Relaxed structures: KMnCl3

Films of KMnCl3 were cut with (001) or (010) faces. Each has the bulk's composition, and bare surfaces. Indices refer to the conventional cell of the ordered crystal (P21/m). The in-plane lattice was held at the bulk's, and all atoms relaxed.

KMnCl3 (P21/m), spin-polarized, not the ground state, relaxed in PBEsol:
{"group": "P2_1/m", "cell": {"a": 7.288, "b": 5.217, "c": 8.479, "beta": 109.7}, "sites": [["Cl", "2e", 0.1857, 0.75, 0.6597], ["Cl", "2e", 0.197, 0.25, 0.1371], ["Cl", "2e", 0.4929, 0.75, 0.373], ["K", "2e", 0.0059, 0.75, 0.2517], ["Mn", "2e", 0.4992, 0.25, 0.34]]}

The (001) surface of KMnCl3 (P21/m), 8.0 Å film, spin-polarized, not the ground state, relaxed in HSE06:
10
Lattice="7.5214 0 0 0 5.2857 0 0 0 18.7923" pbc="T T F"
Cl 0.95 1.321 6.497
K 6.86 3.964 7.471
Mn 2.681 1.321 8.043
Cl 5.035 1.321 8.022
Cl 2.559 3.964 8.366
Cl 2.008 1.321 10.426
Mn 1.886 3.964 10.749
Cl 7.053 3.964 10.77
K 5.229 1.321 11.321
Cl 3.617 3.964 12.295

The (001) surface of KMnCl3 (P21/m), 8.0 Å film, spin-polarized, not the ground state, relaxed in PBEsol:
10
Lattice="7.2883 0 0 0 5.217 0 0 0 18.7923" pbc="T T F"
Cl 0.955 1.304 6.528
K 6.675 3.913 7.515
Mn 2.61 1.304 8.089
Cl 4.92 1.304 8.06
Cl 2.527 3.913 8.386
Cl 1.899 1.304 10.407
Mn 1.816 3.913 10.703
Cl 6.794 3.913 10.732
K 5.039 1.304 11.277
Cl 3.471 3.913 12.264

The (001) surface of KMnCl3 (P21/m), 8.0 Å film, spin-polarized, not the ground state, relaxed in r2SCAN:
10
Lattice="7.3634 0 0 0 5.2656 0 0 0 18.7923" pbc="T T F"
Cl 0.957 1.316 6.488
K 6.725 3.949 7.472
Mn 2.639 1.316 8.067
Cl 4.982 1.316 8.078
Cl 2.547 3.949 8.366
Cl 1.924 1.316 10.427
Mn 1.833 3.949 10.726
Cl 6.853 3.949 10.714
K 5.11 1.316 11.321
Cl 3.515 3.949 12.304

The (010) surface of KMnCl3 (P21/m), 7.8 Å film, spin-polarized, not the ground state, relaxed in HSE06:
15
Lattice="8.5131 0.0636 0 -2.4207 7.1205 0 0 0 18.2167" pbc="T T F"
Cl 5.616 5.475 6.046
Cl 5.031 1.341 6.437
Cl 2.035 3.508 6.539
K 2.033 0.125 6.619
Mn 4.443 3.579 6.609
K 6.268 0.149 9.108
Cl 0.582 1.509 9.108
Mn 1.69 3.619 9.108
Cl 4.238 3.969 9.108
Cl 0.874 5.838 9.108
K 2.033 0.125 11.598
Mn 4.443 3.579 11.608
Cl 2.035 3.508 11.678
Cl 5.031 1.341 11.78
Cl 5.616 5.475 12.17

The (010) surface of KMnCl3 (P21/m), 7.8 Å film, spin-polarized, not the ground state, relaxed in PBEsol:
15
Lattice="8.479 0.0016 0 -2.4591 6.8609 0 0 0 18.2167" pbc="T T F"
Cl 5.468 5.327 6.158
Cl 5.005 1.244 6.424
K 2.06 0.088 6.647
Cl 2.012 3.36 6.566
Mn 4.375 3.416 6.647
K 6.253 0.095 9.108
Cl 0.606 1.388 9.108
Mn 1.704 3.44 9.108
Cl 4.195 3.702 9.108
Cl 0.874 5.604 9.108
K 2.06 0.088 11.569
Mn 4.375 3.416 11.57
Cl 2.012 3.36 11.651
Cl 5.005 1.244 11.792
Cl 5.468 5.327 12.058

The (010) surface of KMnCl3 (P21/m), 7.8 Å film, spin-polarized, not the ground state, relaxed in r2SCAN:
15
Lattice="8.3257 0.1351 0 -2.3067 6.9954 0 0 0 18.2167" pbc="T T F"
Cl 4.99 1.349 6.328
Cl 5.466 5.536 6.286
Cl 1.97 3.525 6.519
K 2.02 0.189 6.602
Mn 4.367 3.548 6.609
Cl 0.562 1.504 9.108
Mn 1.661 3.586 9.108
Cl 4.185 3.663 9.108
Cl 0.949 5.826 9.108
K 3.896 7.07 9.108
K 2.02 0.189 11.615
Mn 4.367 3.548 11.608
Cl 1.97 3.525 11.698
Cl 4.99 1.349 11.889
Cl 5.466 5.536 11.931
